Relaxed structures: ZrTiSe4

The amount of Bi in ZrTiSe4 was varied, by putting it in place of one Se atom (next to 2 Ti and 1 Zr) in cells of 24, 12 and 6 atoms. In each cell the atoms and the lattice relaxed.

Bi substituting for Se (next to 2 Ti and 1 Zr) in ZrTiSe4 (P2/m), 6.25% Bi, relaxed in r2SCAN+D3(BJ):
24
Lattice="-6.3279 0 -6.0854 -6.401 0 6.1128 0.0366 7.3604 -6.0991" pbc="T T T"
Se -5.195 5.53 -7.652
Ti -9.496 5.465 -6.177
Zr -6.336 3.689 -6.088
Ti -3.151 5.499 -6.074
Se -10.499 3.679 -4.567
Se -4.134 3.682 -4.58
Se -7.439 1.828 -4.531
Se -7.471 5.522 -4.523
Se -1.075 5.533 -4.545
Se -11.587 1.842 -1.552
Se -5.231 1.83 -1.553
Se -5.222 5.519 -1.566
Se -8.565 0 -1.489
Se -2.246 0 -1.542
Se -2.177 3.633 -1.539
Se -8.541 3.727 -1.526
Ti -9.533 1.895 -0.078
Zr -6.355 0 0.046
Ti -3.188 1.861 0.025
Zr -6.373 3.671 0.011
Se -4.155 0 1.529
Se -7.507 1.839 1.576
Bi -10.506 0 1.907
Zr -6.473 0 6.024

Bi substituting for Se (next to 2 Ti and 1 Zr) in ZrTiSe4 (P2/m), 6.25% Bi, relaxed in rVV10:
24
Lattice="-6.4092 0 -6.176 -6.4405 0 6.1593 0.0156 7.4342 -6.1676" pbc="T T T"
Se -5.264 5.586 -7.767
Ti -9.6 5.498 -6.304
Zr -6.41 3.723 -6.173
Ti -3.202 5.566 -6.145
Se -7.524 1.845 -4.586
Se -10.623 3.721 -4.634
Se -4.198 3.714 -4.625
Se -7.576 5.576 -4.587
Se -1.099 5.59 -4.577
Se -8.646 0 -1.553
Se -2.263 0 -1.573
Se -5.279 1.848 -1.6
Se -11.697 1.863 -1.634
Se -2.19 3.666 -1.583
Se -8.615 3.769 -1.591
Se -5.272 5.571 -1.625
Ti -9.616 1.936 -0.136
Zr -6.42 0 0.028
Ti -3.218 1.869 0.023
Zr -6.426 3.711 -0.005
Se -4.207 0 1.558
Se -7.592 1.858 1.581
Bi -10.618 0 1.911
Zr -6.518 0 6.057

Bi substituting for Se (next to 2 Ti and 1 Zr) in ZrTiSe4 (P2/m), 6.25% Bi, relaxed in HSE06+D3(BJ):
24
Lattice="-6.2162 0 -5.8593 -6.2939 0 5.8917 0.0388 7.2258 -5.8755" pbc="T T T"
Se -5.099 5.429 -7.428
Zr -6.232 3.619 -5.862
Ti -9.331 5.367 -5.945
Ti -3.095 5.397 -5.84
Se -4.057 3.614 -4.352
Se -7.318 1.792 -4.294
Se -10.312 3.611 -4.336
Se -7.335 5.415 -4.283
Se -1.063 5.433 -4.311
Se -11.384 1.811 -1.561
Se -5.138 1.796 -1.552
Se -5.129 5.415 -1.577
Se -8.408 0 -1.497
Se -2.213 0 -1.539
Se -2.143 3.563 -1.546
Se -8.398 3.663 -1.53
Ti -9.37 1.858 -0.07
Ti -3.133 1.829 0.035
Zr -6.27 3.607 0.013
Zr -6.251 0 0.055
Se -4.077 0 1.539
Se -7.374 1.811 1.592
Bi -10.33 0 1.863
Zr -6.354 0 5.811

Bi substituting for Se (next to 2 Ti and 1 Zr) in ZrTiSe4 (P2/m), 12.5% Bi, relaxed in r2SCAN+D3(BJ):
12
Lattice="-0.0096 3.6691 -6.2363 0.0096 3.6691 6.2363 6.3296 -3.6691 0.0348" pbc="T T T"
Se 1.144 1.843 -1.587
Se 4.152 3.669 -1.596
Se 1.144 5.495 -1.587
Se 4.148 0 -1.5
Ti 3.183 1.882 -0.065
Zr 6.328 0 0.053
Se 2.175 3.669 1.528
Se 5.201 -1.846 1.594
Se 5.201 1.846 1.594
Bi 2.178 0 1.939
Zr 6.281 0 6.172
Ti 3.192 1.788 6.171

Bi substituting for Se (next to 2 Ti and 1 Zr) in ZrTiSe4 (P2/m), 12.5% Bi, relaxed in rVV10:
12
Lattice="-0.0237 3.6993 -6.32 0.0237 3.6993 6.32 6.3978 -3.6993 0.0496" pbc="T T T"
Se 1.158 1.857 -1.617
Se 4.202 3.699 -1.628
Se 1.158 5.542 -1.617
Se 4.199 0 -1.525
Ti 3.225 1.904 -0.07
Zr 6.396 0 0.074
Se 5.251 -1.861 1.644
Se 5.251 1.861 1.644
Se 2.195 3.699 1.57
Bi 2.187 0 1.995
Zr 6.361 0 6.266
Ti 3.248 1.796 6.25

Bi substituting for Se (next to 2 Ti and 1 Zr) in ZrTiSe4 (P2/m), 12.5% Bi, relaxed in HSE06+D3(BJ):
12
Lattice="-0.0184 3.597 -6.0359 0.0184 3.597 6.0359 6.1778 -3.597 0.0429" pbc="T T T"
Se 1.118 1.807 -1.6
Se 4.056 3.597 -1.598
Se 1.118 5.387 -1.6
Se 4.05 0 -1.517
Ti 3.104 1.848 -0.06
Zr 6.167 0 0.064
Se 2.129 3.597 1.54
Se 5.073 -1.811 1.626
Se 5.073 1.811 1.626
Bi 2.127 0 1.924
Zr 6.144 0 5.99
Ti 3.122 1.749 5.976

Bi substituting for Se (next to 2 Ti and 1 Zr) in ZrTiSe4 (P2/m), 25% Bi, relaxed in r2SCAN+D3(BJ):
6
Lattice="0 3.6131 0 0.0123 0 -6.5533 -6.3153 0 -0.013" pbc="T T T"
Se -1.099 1.807 -4.982
Bi -4.113 0 -4.584
Se -2.177 0 -1.652
Se -5.181 1.807 -1.648
Ti -3.132 1.807 -0.179
Zr -0.062 0 -0.095

Bi substituting for Se (next to 2 Ti and 1 Zr) in ZrTiSe4 (P2/m), 25% Bi, relaxed in rVV10:
6
Lattice="0 3.6575 0 0.0001 0 -6.6285 -6.3542 0 -0.025" pbc="T T T"
Se -1.107 1.829 -5.013
Bi -4.141 0 -4.624
Se -2.188 0 -1.698
Se -5.217 1.829 -1.692
Ti -3.156 1.829 -0.195
Zr -0.076 0 -0.097

Bi substituting for Se (next to 2 Ti and 1 Zr) in ZrTiSe4 (P2/m), 25% Bi, relaxed in HSE06+D3(BJ):
6
Lattice="0 3.5255 0 -0.0161 0 -6.334 -6.122 0 -0.0396" pbc="T T T"
Se -1.09 1.763 -4.719
Bi -4 0 -4.392
Se -2.102 0 -1.685
Se -5.027 1.763 -1.698
Ti -3.048 1.763 -0.193
Zr -0.071 0 -0.08
